Relaxed structures: Li2VMoO4

In Li2VMoO4, a fraction x of the Mo atoms was replaced by W. Every composition used one cell of 16 atoms with 2 of these sites, and the atoms and the lattice relaxed.

Li2VMoO4 (P-1), relaxed in r2SCAN (VASP):
{"group": "P-1", "cell": {"a": 2.778, "b": 4.805, "c": 5.405, "alpha": 98.29, "beta": 104.84, "gamma": 90.04}, "sites": [["Li", "2i", 0.2508, 0.7532, 0.5001], ["Mo", "1e", 0.5, 0.5, 0], ["O", "2i", 0.1295, 0.3698, 0.2586], ["O", "2i", 0.3776, 0.117, 0.755], ["V", "1a", 0, 0, 0]]}

Li2VMoO4 (P-1), relaxed in PBEsol (VASP):
{"group": "P-1", "cell": {"a": 2.756, "b": 4.768, "c": 5.415, "alpha": 98.2, "beta": 104.73, "gamma": 90.09}, "sites": [["Li", "2i", 0.2497, 0.7545, 0.4997], ["Mo", "1e", 0.5, 0.5, 0], ["O", "2i", 0.1289, 0.3698, 0.2575], ["O", "2i", 0.3774, 0.1178, 0.7543], ["V", "1a", 0, 0, 0]]}

Li4V2MoWO8 (P-1), relaxed in PBEsol (VASP):
{"group": "P-1", "cell": {"a": 5.441, "b": 5.494, "c": 5.505, "alpha": 119.87, "beta": 90.26, "gamma": 104.45}, "sites": [["Li", "2i", 0.4985, 0.4962, 0.2515], ["Li", "2i", 0.4996, 0.0019, 0.2457], ["Mo", "1c", 0, 0.5, 0], ["O", "2i", 0.2459, 0.7523, 0.8701], ["O", "2i", 0.2473, 0.251, 0.3723], ["O", "2i", 0.2587, 0.7532, 0.3814], ["O", "2i", 0.2589, 0.2481, 0.8761], ["V", "1a", 0, 0, 0], ["V", "1g", 0, 0.5, 0.5], ["W", "1b", 0, 0, 0.5]]}

Li2VWO4 (P-1), relaxed in r2SCAN (VASP):
{"group": "P-1", "cell": {"a": 2.774, "b": 4.758, "c": 5.463, "alpha": 97.96, "beta": 104.7, "gamma": 90.16}, "sites": [["Li", "2i", 0.2519, 0.7568, 0.5004], ["O", "2i", 0.1305, 0.3756, 0.2616], ["O", "2i", 0.3768, 0.1204, 0.7526], ["V", "1a", 0, 0, 0], ["W", "1e", 0.5, 0.5, 0]]}

Li2VWO4 (P-1), relaxed in PBEsol (VASP):
{"group": "P-1", "cell": {"a": 2.751, "b": 4.75, "c": 5.468, "alpha": 81.77, "beta": 75.44, "gamma": 89.76}, "sites": [["Li", "2i", 0.2508, 0.757, 0.4989], ["O", "2i", 0.1305, 0.3738, 0.74], ["O", "2i", 0.3754, 0.121, 0.2475], ["V", "1a", 0, 0, 0], ["W", "1e", 0.5, 0.5, 0]]}
